Relaxed structures: NaBiF6

One point defect at a time was put into NaBiF6: Na vacancy; Bi vacancy; Bi interstitial. The perfect cell has 32 atoms. Its lattice was held, and the atoms relaxed.

NaBiF6 (Fm-3m), relaxed in r2SCAN (VASP):
{"group": "Fm-3m", "cell": {"a": 8.508}, "sites": [["Bi", "4a", 0, 0, 0], ["F", "24e", 0, 0, 0.2359], ["Na", "4b", 0, 0, 0.5]]}

A neutral Na vacancy in NaBiF6 (Fm-3m), 32-atom cell, spin-polarized, relaxed in r2SCAN (VASP):
{"group": "Pm-3m", "cell": {"a": 8.508}, "sites": [["Bi", "1a", 0, 0, 0], ["Bi", "3c", 0, 0.5, 0.5], ["F", "6e", 0, 0, 0.2359], ["F", "6f", 0.235, 0.5, 0.5], ["F", "12h", 0, 0.263, 0.5], ["Na", "3d", 0, 0, 0.5]]}

A neutral Na vacancy in NaBiF6 (Fm-3m), 32-atom cell, spin-polarized, relaxed in PBEsol (VASP):
{"group": "Pm-3m", "cell": {"a": 8.605}, "sites": [["Bi", "1a", 0, 0, 0], ["Bi", "3c", 0, 0.5, 0.5], ["F", "6e", 0, 0, 0.234], ["F", "6f", 0.2327, 0.5, 0.5], ["F", "12h", 0, 0.2648, 0.5], ["Na", "3d", 0, 0, 0.5]]}

A neutral Bi vacancy in NaBiF6 (Fm-3m), 32-atom cell, spin-polarized, relaxed in r2SCAN (VASP):
{"group": "Pm-3m", "cell": {"a": 8.508}, "sites": [["Bi", "3c", 0, 0.5, 0.5], ["F", "6e", 0, 0, 0.1898], ["F", "6f", 0.2357, 0.5, 0.5], ["F", "12h", 0, 0.2639, 0.5], ["Na", "1b", 0.5, 0.5, 0.5], ["Na", "3d", 0, 0, 0.5]]}

A neutral Bi vacancy in NaBiF6 (Fm-3m), 32-atom cell, spin-polarized, relaxed in PBEsol (VASP):
{"group": "Pm-3m", "cell": {"a": 8.605}, "sites": [["Bi", "3c", 0, 0.5, 0.5], ["F", "6e", 0, 0, 0.1867], ["F", "6f", 0.2339, 0.5, 0.5], ["F", "12h", 0, 0.2657, 0.5], ["Na", "1b", 0.5, 0.5, 0.5], ["Na", "3d", 0, 0, 0.5]]}

A neutral Bi interstitial in NaBiF6 (Fm-3m), 32-atom cell, spin-polarized, relaxed in r2SCAN (VASP):
{"group": "P-43m", "cell": {"a": 8.508}, "sites": [["Bi", "1a", 0, 0, 0], ["Bi", "4e", 0.2458, 0.2458, 0.2458], ["F", "12i", 0.0016, 0.214, 0.786], ["F", "12i", 0.2338, 0.2338, 0.4881], ["Na", "4e", 0.2583, 0.2583, 0.7417]]}

A neutral Bi interstitial in NaBiF6 (Fm-3m), 32-atom cell, spin-polarized, relaxed in PBEsol (VASP):
{"group": "P-43m", "cell": {"a": 8.605}, "sites": [["Bi", "1a", 0, 0, 0], ["Bi", "4e", 0.2432, 0.2432, 0.2432], ["F", "12i", 0.0022, 0.2117, 0.7883], ["F", "12i", 0.233, 0.233, 0.4835], ["Na", "4e", 0.2606, 0.2606, 0.7394]]}
